Relaxed structures: Y2Sc4InN7

Biaxial strain was applied to Y2Sc4InN7 in the (11-20) plane. Positive strain is tensile. The atoms and the rest of the lattice relaxed, so that the only stress is the imposed one.

Y2Sc4InN7 (R3m), +1% biaxial strain in the (11-20) plane, relaxed in PBE (VASP):
{"group": "Cm", "cell": {"a": 5.782, "b": 3.288, "c": 19.006, "beta": 95.82}, "sites": [["In", "2a", 0.0706, 0.5, 0.7055], ["N", "2a", 0.0719, 0, 0.221], ["N", "2a", 0.143, 0.5, 0.9293], ["N", "2a", 0.2111, 0, 0.6309], ["N", "2a", 0.2853, 0.5, 0.3585], ["N", "2a", 0.3585, 0, 0.0835], ["N", "2a", 0.4284, 0.5, 0.7778], ["N", "2a", 0.4987, 0, 0.496], ["Sc", "2a", 0.1431, 0, 0.428], ["Sc", "2a", 0.2163, 0.5, 0.1532], ["Sc", "2a", 0.3574, 0.5, 0.5658], ["Sc", "2a", 0.4295, 0, 0.2906], ["Y", "2a", 0.0014, 0, 0.0074], ["Y", "2a", 0.2848, 0, 0.8525]]}

Y2Sc4InN7 (R3m), +2% biaxial strain in the (11-20) plane, relaxed in PBE (VASP):
{"group": "Cm", "cell": {"a": 5.839, "b": 3.273, "c": 19.194, "beta": 95.82}, "sites": [["In", "2a", 0.073, 0.5, 0.7058], ["N", "2a", 0.0698, 0, 0.2208], ["N", "2a", 0.1427, 0.5, 0.9293], ["N", "2a", 0.2117, 0, 0.6309], ["N", "2a", 0.2842, 0.5, 0.3584], ["N", "2a", 0.3554, 0, 0.0832], ["N", "2a", 0.4309, 0.5, 0.7781], ["N", "2a", 0.4984, 0, 0.4959], ["Sc", "2a", 0.144, 0, 0.428], ["Sc", "2a", 0.2149, 0.5, 0.1531], ["Sc", "2a", 0.3605, 0.5, 0.5659], ["Sc", "2a", 0.4291, 0, 0.2905], ["Y", "2a", 0.0001, 0, 0.0073], ["Y", "2a", 0.2853, 0, 0.8528]]}

Y2Sc4InN7 (R3m), +3% biaxial strain in the (11-20) plane, relaxed in PBE (VASP):
{"group": "Cm", "cell": {"a": 5.896, "b": 3.258, "c": 19.383, "beta": 95.82}, "sites": [["In", "2a", 0.0757, 0.5, 0.7061], ["N", "2a", 0.0671, 0, 0.2205], ["N", "2a", 0.1419, 0.5, 0.9293], ["N", "2a", 0.2122, 0, 0.6308], ["N", "2a", 0.2825, 0.5, 0.3581], ["N", "2a", 0.3516, 0, 0.0829], ["N", "2a", 0.4332, 0.5, 0.7783], ["N", "2a", 0.4976, 0, 0.4957], ["Sc", "2a", 0.1459, 0, 0.4281], ["Sc", "2a", 0.2138, 0.5, 0.1531], ["Sc", "2a", 0.3651, 0.5, 0.566], ["Sc", "2a", 0.4293, 0, 0.2905], ["Y", "2a", 0.2856, 0, 0.8531], ["Y", "2a", 0.4986, 0.5, 0.0074]]}

Y2Sc4InN7 (R3m), +3% biaxial strain in the (11-20) plane, other dimensions held, relaxed in PBE (VASP):
{"group": "Cm", "cell": {"a": 5.896, "b": 3.305, "c": 19.383, "beta": 95.82}, "sites": [["In", "2a", 0.0734, 0.5, 0.7062], ["N", "2a", 0.069, 0, 0.2205], ["N", "2a", 0.1422, 0.5, 0.9292], ["N", "2a", 0.2114, 0, 0.6309], ["N", "2a", 0.2835, 0.5, 0.3581], ["N", "2a", 0.3544, 0, 0.0828], ["N", "2a", 0.431, 0.5, 0.7784], ["N", "2a", 0.4977, 0, 0.4957], ["Sc", "2a", 0.1452, 0, 0.4281], ["Sc", "2a", 0.2151, 0.5, 0.153], ["Sc", "2a", 0.3625, 0.5, 0.5661], ["Sc", "2a", 0.4298, 0, 0.2905], ["Y", "2a", 0.2852, 0, 0.8531], ["Y", "2a", 0.4998, 0.5, 0.0073]]}
